Relaxed structures: InCoO3

In InCoO3, every Co atom was replaced by Mn, Fe or Ni. Each began in the structure of InCoO3, and the atoms and the lattice relaxed within its symmetry.

InMnO3 (P63/mmc), spin-polarized, relaxed in PBE (VASP):
{"group": "P6_3/mmc", "cell": {"a": 3.424, "c": 11.858}, "sites": [["In", "2a", 0, 0, 0], ["Mn", "2d", "1/3", "2/3", 0.75], ["O", "2b", 0, 0, 0.25], ["O", "4f", "1/3", "2/3", 0.5866]]}

InFeO3 (P63/mmc), spin-polarized, relaxed in PBE (VASP):
{"group": "P6_3/mmc", "cell": {"a": 3.387, "c": 12.235}, "sites": [["Fe", "2d", "1/3", "2/3", 0.75], ["In", "2a", 0, 0, 0], ["O", "2b", 0, 0, 0.25], ["O", "4f", "1/3", "2/3", 0.5863]]}

InNiO3 (P63/mmc), unstable to distortion according to a learned potential, relaxed in PBE (VASP):
{"group": "P6_3/mmc", "cell": {"a": 3.374, "c": 11.612}, "sites": [["In", "2a", 0, 0, 0], ["Ni", "2d", "1/3", "2/3", 0.75], ["O", "2b", 0, 0, 0.25], ["O", "4f", "1/3", "2/3", 0.5887]]}

InMnO3 (P63/mmc), held on the lattice of InCoO3, spin-polarized, relaxed in PBE (VASP):
{"group": "P6_3/mmc", "cell": {"a": 3.324, "c": 11.966}, "sites": [["In", "2a", 0, 0, 0], ["Mn", "2d", "1/3", "2/3", 0.75], ["O", "2b", 0, 0, 0.25], ["O", "4f", "1/3", "2/3", 0.5883]]}
